Trigonal Ba5Sr2 from first principles

The starting structure is a calculated one from the Alexandria database (agm003288716).

Our DFT code relaxed the cell in r2SCAN, with our DFT code's soft PAW datasets, plane waves to 500 eV, Gaussian smearing of 0.1 eV. That geometry also served for the hybrid HSE06 (our DFT code). A copy was also relaxed with PBEsol (our DFT code) and the machine-learned potential SevenNet-0.

Computing times, on virtual CPUs of a shared AMD EPYC server
Method | k-points | One run
r2SCAN (our DFT code) | 7×7×7 | 98 s on 1 CPU
r2SCAN (VASP) | 7×7×7 | not given
PBEsol (our DFT code) | 7×7×7 | 55 s on 1 CPU
r2SCAN+D4 (our DFT code) | 7×7×7 | 52 s on 1 CPU
HSE06 (our DFT code) | 7×7×7 | 93 s on 16 CPUs
SevenNet-0 | n/a | under 1 s on 1 CPU
One run is the wall time to compute the 7-atom cell from scratch, at fixed geometry with those k-points, plus any analysis of its bands, orbitals and charges, which differs between methods.

HSE06 tends to make a metal's bands too wide and its moments too large, so a GGA is often nearer to measurement. The density of states is a broadened average over interpolated bands, and can be 20% or more from the value at the Fermi level itself.

The crystal is trigonal (R-3m). Its primitive cell in POSCAR format:
Ba5Sr2
1.0
7.0633 0 0
-3.5316 -6.117 0
0 4.078 -10.0805
Sr Ba
2 5
Direct
0.8562 0.7124 0.5686
0.1438 0.2876 0.4314
0 0 0
0.7152 0.4305 0.1457
0.2848 0.5695 0.8543
0.5703 0.1407 0.711
0.4297 0.8593 0.289

Property | Method and value
Formation energy (eV/atom) | r2SCAN gives 0.000, PBEsol gives −0.001, SevenNet-0 gives 0.004
Volume per atom (Å³) | r2SCAN gives 62.22, PBEsol gives 56.17, SevenNet-0 gives 57.05
Bulk modulus (GPa) | PBEsol gives 10
Density of states at E_F (states/eV per atom) | r2SCAN gives 1.29, HSE06 gives 1.12, PBEsol gives 1.29
Shear modulus (GPa) | PBEsol gives 6
Debye temperature from elasticity (K) | PBEsol gives 114
Highest phonon at Γ (cm⁻¹) | PBEsol gives 88, SevenNet-0 gives 89

It has no band gap in r2SCAN. It has none in HSE06 either.

At 0 K, PBEsol finds no imaginary vibration at the zone centre, though SevenNet-0 finds almost no stiffness against one strain.